Relaxed structures: NaNO3

In NaNO3, every Na atom was replaced by Li or Ag. Each began in the structure of NaNO3, and the atoms and the lattice relaxed within its symmetry.

AgNO3 (R-3c), held on the lattice of NaNO3, relaxed in PBE (VASP):
{"group": "R-3c", "cell": {"a": 5.163, "c": 17.039}, "sites": [["Ag", "6b", 0, 0, 0], ["N", "6a", 0, 0, 0.25], ["O", "18e", 0, 0.2464, 0.25]]}
